Relaxed structures: AuAgCuIn3

Films of AuAgCuIn3 with (110) faces were cut to different thicknesses. Each has the bulk's composition, and bare surfaces. Indices refer to the conventional cell of the ordered crystal (C2/m). The in-plane lattice was held at the bulk's, and all atoms relaxed.

AuAgCuIn3 (C2/m), relaxed in PBEsol:
{"group": "C2/m", "cell": {"a": 9.177, "b": 5.498, "c": 9.293, "beta": 97.35}, "sites": [["Ag", "4h", 0, 0.2513, 0.5], ["Au", "4i", 0.0761, 0.5, 0.7759], ["Cu", "4g", 0, 0.243, 0], ["In", "4i", 0.1084, 0, 0.2505], ["In", "4i", 0.2376, 0.5, 0.3905], ["In", "4i", 0.2413, 0, 0.9245]]}

The (110) surface of AuAgCuIn3 (C2/m), 4.7 Å film, relaxed in r2SCAN:
12
Lattice="9.3228 -0.0432 0 -0.617 5.3711 0 0 0 16.9913" pbc="T T F"
In 8.567 4.638 6.882
In 5.382 4.938 7.011
Ag 4.703 2.09 7.258
Au 2.207 0.783 7.443
Cu -0.024 2.115 7.515
In 2.291 3.541 8.001
In 7.005 2.161 8.991
Cu -0.002 3.63 9.477
Au 7.089 4.918 9.548
Ag 4.593 3.612 9.733
In 3.915 0.763 9.98
In 0.73 1.063 10.109

The (110) surface of AuAgCuIn3 (C2/m), 4.7 Å film, relaxed in PBEsol:
12
Lattice="9.2922 0.0008 0 -0.5899 5.3163 0 0 0 16.9913" pbc="T T F"
In 8.552 4.649 6.918
In 5.376 4.893 7.048
Ag 4.687 2.078 7.275
Au 2.215 0.774 7.425
Cu -0.015 2.091 7.509
In 2.296 3.501 8.025
In 6.997 2.189 8.966
Cu 0.016 3.599 9.482
Au 7.077 4.916 9.566
Ag 4.605 3.612 9.716
In 3.917 0.797 9.944
In 0.741 1.041 10.073

The (110) surface of AuAgCuIn3 (C2/m), 14.1 Å film, relaxed in r2SCAN:
36
Lattice="9.3228 -0.0432 0 -0.617 5.3711 0 0 0 26.4047" pbc="T T F"
In 5.284 4.798 6.838
Ag 4.578 1.974 7.048
In 2.34 3.793 6.991
Au 1.975 0.961 7.281
In 8.208 4.952 7.443
Cu 0.056 2.591 7.798
In 6.933 2.091 8.59
In 3.833 0.512 9.513
Ag 4.44 3.405 9.539
In 0.807 1.192 9.948
Cu -0.404 3.723 9.962
Au 6.779 5.135 10.308
Au 1.978 3.795 11.1
In 5.867 2.074 11.535
Cu -0.256 5.065 12.127
Ag 4.56 4.65 12.155
In 8.624 2.224 12.365
In 2.885 1.387 12.556
In 7.002 4.689 13.849
In 1.262 3.851 14.04
Ag 5.326 1.425 14.25
Cu 0.82 1.054 14.278
In 4.02 4.002 14.869
Au 7.909 2.28 15.305
Au 3.108 0.94 16.097
Cu 0.968 2.396 16.443
In -0.243 4.927 16.457
In 6.671 0.192 16.892
Ag 5.447 2.671 16.865
In 2.954 3.984 17.815
Cu 0.508 3.528 18.606
In 1.679 1.123 18.961
Au 7.912 5.115 19.124
In 7.547 2.282 19.413
Ag 5.309 4.102 19.357
In 4.603 1.277 19.567

The (110) surface of AuAgCuIn3 (C2/m), 14.1 Å film, relaxed in PBEsol:
36
Lattice="9.2922 0.0008 0 -0.5899 5.3163 0 0 0 26.4047" pbc="T T F"
In 5.388 4.806 7.047
Ag 4.684 1.999 7.173
In 2.401 3.753 7.212
Au 2.095 0.98 7.298
In 8.326 4.973 7.438
Cu 0.078 2.511 7.771
In 7.005 2.155 8.799
In 3.907 0.59 9.62
Ag 4.477 3.414 9.603
In 0.93 1.199 9.933
Cu -0.233 3.733 9.915
Au 6.864 5.064 10.375
Au 2.064 3.707 11.171
In 5.863 2.234 11.709
Ag 4.555 4.774 12.099
Cu -0.144 5.029 12.1
In 8.681 2.269 12.274
In 2.858 1.3 12.67
In 7.025 4.763 13.735
In 1.202 3.794 14.131
Cu 0.734 1.033 14.304
Ag 5.328 1.289 14.306
In 4.02 3.829 14.696
Au 7.819 2.356 15.233
Au 3.019 0.999 16.03
Cu 0.824 2.329 16.49
In -0.339 4.864 16.472
In 6.566 0.156 16.785
Ag 5.406 2.649 16.802
In 2.878 3.908 17.606
Cu 0.512 3.551 18.634
In 1.557 1.09 18.967
Au 7.788 5.083 19.107
In 7.482 2.31 19.193
Ag 5.199 4.064 19.232
In 4.495 1.257 19.358
